Crystal record: Sn6Te3SeS4 (P1)

This crystal was derived from Sn3Te2S2 (C2/m) by replacing 25% of the Te by Se in an ordered pattern.

The geometry is from PBEsol (VASP, 450 eV cutoff). Values from the machine-learned potential PET-OMat-S follow a separate relaxation.

Computing times, on virtual CPUs of a shared Intel Xeon server
Method | k-points | One run
PBEsol (VASP) | 4×5×5 | 2.4 min on 8 CPUs
r2SCAN (VASP) | 4×5×5 | 3 min on 12 CPUs
HSE06 (VASP) | 3×3×3 | 25 min on 16 CPUs
PET-OMat-S | n/a | under 1 s on 1 CPU
One run is the wall time to compute the 14-atom cell from scratch, at fixed geometry with those k-points, plus any analysis of its bands, orbitals and charges, which differs between methods.

The formation energy's elemental references include the S8 molecule. The density of states is a broadened average over interpolated bands, and can be 20% or more from the value at the Fermi level itself.

Triclinic, P1 (No. 1), with a = 7.812 Å, b = 7.879 Å, c = 7.909 Å, α = 60.9°, β = 82.1°, γ = 66.7°
S (0.705, 0.496, 0.347), (0.696, 0.003, 0.854), (0.294, 0.000, 0.152), (0.293, 0.506, 0.648)
Sn (0.002, 0.986, 0.003), (0.005, 0.503, 0.488), (0.484, 0.257, 0.999), (0.498, 0.745, 0.492), (0.504, 0.254, 0.507), (0.505, 0.751, 0.005)
Se (0.224, 0.546, 0.161)
Te (0.213, 0.036, 0.643), (0.787, 0.961, 0.354), (0.790, 0.458, 0.848)

Method | Formation energy (eV/atom) | Volume per atom (Å³) | Bulk modulus (GPa) | Density of states within 0.4 eV of E_F (states/eV per atom)
PBEsol | −0.332 | 27.83 | n/a | 0.37
PET-OMat-S | −0.317 | 29.98 | 24 | n/a

It has no band gap in PBEsol, and the states at the Fermi level are mainly Sn s, Te p and S p.

At 0 K, PET-OMat-S finds no imaginary vibration at the zone centre. Its PBEsol energy of mixing from Sn3Te2S2 and Sn3Se2S2 in the C2/m structure is +4 meV/atom.